ScZr2NbC4 (P-1)

ScZr2NbC4 was modelled from ScZr2NbC4 (P2/m) by rearranging the Zr and Nb atoms into a pattern of space group P-1.

Structure relaxed by r2SCAN in our DFT code. Relaxed separately: PBEsol (our DFT code) and the machine-learned potential PET-OMAD-S.

Computing times, on virtual CPUs of a shared AMD EPYC server
Method | k-points | One run
r2SCAN (our DFT code) | 7×7×7 | 3 min on 2 CPUs
r2SCAN (VASP) | 7×7×7 | not given
PBEsol (our DFT code) | 7×7×7 | 3.9 min on 1 CPU
MS1 (VASP) | 7×7×7 | not given
HSE06 (our DFT code) | 7×7×7 | 2.2 min on 12 CPUs
PET-OMAD-S | n/a | under 1 s on 1 CPU
One run is the wall time to compute the 16-atom cell from scratch, at fixed geometry with those k-points, plus any analysis of its bands, orbitals and charges, which differs between methods.

The formation energy's elemental references include diamond-cubic C. The density of states is a broadened average over interpolated bands, and can be 20% or more from the value at the Fermi level itself.

data_ScZr2NbC4
_symmetry_space_group_name_H-M 'P-1'
_symmetry_Int_Tables_number 2
_cell_length_a 6.539
_cell_length_b 6.542
_cell_length_c 6.553
_cell_angle_alpha 90
_cell_angle_beta 119.9
_cell_angle_gamma 119.92
loop_
_atom_site_label
_atom_site_fract_x
_atom_site_fract_y
_atom_site_fract_z
C1 0.5 0.2544 0.7447
C2 0.0084 0.2585 0.2584
C3 0.0018 0.744 0.2578
C4 0.5107 0.2598 0.2604
Sc1 0 0 0
Sc2 0.5 0.5 0
Zr1 0 0.5 0
Zr2 0.5 0 0
Zr3 0.5 0 0.5
Nb1 0 0.5 0.5
Zr4 0 0 0.5
Nb2 0.5 0.5 0.5

At 0 K, PBEsol finds no imaginary vibration at the zone centre. In r2SCAN another ordering, of space group Cmmm, lies 5 meV/atom lower.

Formation energy (eV/atom): r2SCAN gives −0.921, PBEsol gives −0.797, PET-OMAD-S gives −0.794
Volume per atom (Å³): r2SCAN gives 12.42, PBEsol gives 12.10, PET-OMAD-S gives 12.11
Bulk modulus (GPa): PET-OMAD-S gives 216
Density of states within 0.4 eV of E_F (states/eV per atom): r2SCAN gives 0.15, PBEsol gives 0.17

It has no band gap in r2SCAN. It has none in HSE06 either.